Co3NiC2 (Pm)

The starting structure is that of Co2C (Pnnm), with 1/4 of the Co replaced by Ni in one ordered arrangement.

The geometry is from PBEsol (VASP, 520 eV cutoff) under symmetry constraints. Values from the machine-learned potential SevenNet-0 follow a separate relaxation.

Computing times, on virtual CPUs of a shared server
Method | k-points | One run
PBEsol (VASP) | 9×14×9 | 5.6 min on 2 CPUs
SCAN (VASP) | 9×14×9 | 13 min on 6 CPUs
SevenNet-0 | n/a | under 1 s on 1 CPU
One run is the wall time to compute the 6-atom cell from scratch, at fixed geometry with those k-points, plus any analysis of its bands, orbitals and charges, which differs between methods.

The density of states is a broadened average over interpolated bands, and can be 20% or more from the value at the Fermi level itself. The properties listed below are for a state with no moment on Co or Ni. The formation energy's elemental references include diamond-cubic C.

The crystal is monoclinic (Pm). Its primitive cell in JSON:
{"lattice_angstrom": [[4.2925, 0.0, -0.0037], [0.0, 2.8422, 0.0], [-0.0772, 0.0, 4.3738]], "species": ["C", "C", "Co", "Co", "Co", "Ni"], "fractional": [[0.9905, 0.0, 0.0077], [0.5033, 0.5, 0.4956], [0.7435, 0.0, 0.6518], [0.26, 0.0, 0.3462], [0.7616, 0.5, 0.1546], [0.2411, 0.5, 0.8442]]}

Formation energy (eV/atom): PBEsol gives 0.018, SevenNet-0 gives 0.047
Volume per atom (Å³): PBEsol gives 8.89, SevenNet-0 gives 9.27
Bulk modulus (GPa): SevenNet-0 gives 271
Density of states at E_F (states/eV per atom): PBEsol gives 0.61

It has no band gap in PBEsol, and the states at the Fermi level are mainly Co d.

At 0 K, SevenNet-0 finds no imaginary vibration in a supercell of 48 atoms.